Relaxed structures: Ga2AlSb3

Films of Ga2AlSb3 with (100) faces were cut to different thicknesses. Each has the bulk's composition, and bare surfaces. Indices refer to the conventional cell of the ordered crystal (Imm2). On the cubic axes of the simpler crystal in which Al and Ga aren't told apart, (100) is of the type {110}. The in-plane lattice was held at the bulk's, and all atoms relaxed.

The (100) surface of Ga2AlSb3 (Imm2), 4.3 Å film, relaxed in PBEsol (VASP):
12
Lattice="13.009 0 0 0 6.1224 0 0 0 15.1711" pbc="T T F"
Sb 0 1.795 6.193
Sb 4.329 1.766 6.216
Sb 8.68 1.766 6.216
Ga 2.163 2.821 7.3
Al 6.505 2.807 7.336
Ga 10.846 2.821 7.3
Al 0 5.868 7.835
Ga 4.341 5.882 7.871
Ga 8.668 5.882 7.871
Sb 2.176 4.827 8.955
Sb 10.833 4.827 8.955
Sb 6.505 4.856 8.978

The (100) surface of Ga2AlSb3 (Imm2), 6.5 Å film, relaxed in PBEsol (VASP):
18
Lattice="13.009 0 0 0 6.1224 0 0 0 17.3422" pbc="T T F"
Sb 0 1.514 6.221
Sb 4.314 1.466 6.235
Sb 8.695 1.466 6.235
Ga 2.168 2.811 6.989
Al 6.505 2.773 7.014
Ga 10.841 2.811 6.989
Al 0 0.385 8.671
Ga 4.336 0.359 8.671
Ga 8.673 0.359 8.671
Sb 2.171 4.846 8.671
Sb 10.838 4.846 8.671
Sb 6.505 4.851 8.671
Al 6.505 2.773 10.329
Ga 2.168 2.811 10.353
Ga 10.841 2.811 10.353
Sb 0 1.514 11.121
Sb 4.314 1.466 11.107
Sb 8.695 1.466 11.107

The (100) surface of Ga2AlSb3 (Imm2), 8.7 Å film, relaxed in PBEsol (VASP):
24
Lattice="13.009 0 0 0 6.1224 0 0 0 19.5133" pbc="T T F"
Sb 0 1.531 6.179
Sb 4.322 1.471 6.208
Sb 8.687 1.471 6.208
Ga 2.173 2.749 7.052
Al 6.505 2.719 7.076
Ga 10.836 2.749 7.052
Al 0 0.206 8.513
Ga 4.336 0.184 8.546
Ga 8.673 0.184 8.546
Sb 2.172 4.759 8.746
Sb 10.837 4.759 8.746
Sb 6.505 4.768 8.754
Sb 0 1.707 10.76
Sb 4.332 1.698 10.767
Sb 8.677 1.698 10.767
Ga 2.169 3.245 10.967
Ga 10.84 3.245 10.967
Al 6.505 3.267 11
Al 0 5.78 12.438
Ga 4.332 5.81 12.462
Ga 8.677 5.81 12.462
Sb 2.183 4.533 13.305
Sb 10.826 4.533 13.305
Sb 6.505 4.593 13.335
